Mn3FePdNi5 (Pmm2)

This crystal was derived from Fe4PdNi5 (Pmmm) by replacing 75% of the Fe by Mn in an ordered pattern.

PBEsol: plane-wave DFT, gave the structure
SevenNet-l3i5: machine-learned potential, relaxed for itself
r2SCAN: meta-GGA DFT, relaxed for itself

Computing times, on virtual CPUs of a shared AMD EPYC server
Method | k-points | One run
PBEsol | 12×9×2 | 2.9 min on 1 CPU
r2SCAN | 12×9×2 | 89 s on 2 CPUs
SevenNet-l3i5 | n/a | under 1 s on 1 CPU
One run is the wall time to compute the 10-atom cell from scratch, at fixed geometry with those k-points, plus any analysis of its bands, orbitals and charges, which differs between methods.

The formation energy's elemental references include antiferromagnetic fcc Mn. The density of states is a broadened average over interpolated bands, and can be 20% or more from the value at the Fermi level itself. Bulk Mn3FePdNi5 was computed with parallel spins. At its relaxed geometry under PBEsol, the lower of two antiparallel starts ends within 15 meV per magnetic atom, so the true order is left open.

Property | PBEsol | SevenNet-l3i5 | r2SCAN
Formation energy (eV/atom) | 0.032 | −0.051 | −0.165
Spin moment per atom (μB) | 1.56 | n/a | 1.83
Volume per atom (Å³) | 11.64 | 11.82 | 12.22
Bulk modulus (GPa) | 157 | 151 | 166
Density of states within 0.4 eV of E_F (states/eV per atom) | 1.15 | n/a | 0.66

It has no band gap in PBEsol, and the states at the Fermi level are mainly Ni d and Mn d.

At 0 K, PBEsol finds no imaginary vibration at the zone centre. In PBEsol it is unstable against its elements.

data_Mn3FePdNi5
_symmetry_space_group_name_H-M 'Pmm2'
_symmetry_Int_Tables_number 25
_cell_length_a 2.637
_cell_length_b 3.351
_cell_length_c 13.175
_cell_angle_alpha 90
_cell_angle_beta 90
_cell_angle_gamma 90
loop_
_atom_site_label
_atom_site_fract_x
_atom_site_fract_y
_atom_site_fract_z
Mn1 0 0 0.0966
Fe1 0 0 0.9002
Mn2 0 0 0.2994
Mn3 0 0 0.7028
Ni1 0.5 0.5 0.9967
Ni2 0.5 0.5 0.1959
Ni3 0.5 0.5 0.8056
Ni4 0.5 0.5 0.3896
Ni5 0.5 0.5 0.6122
Pd1 0 0 0.5009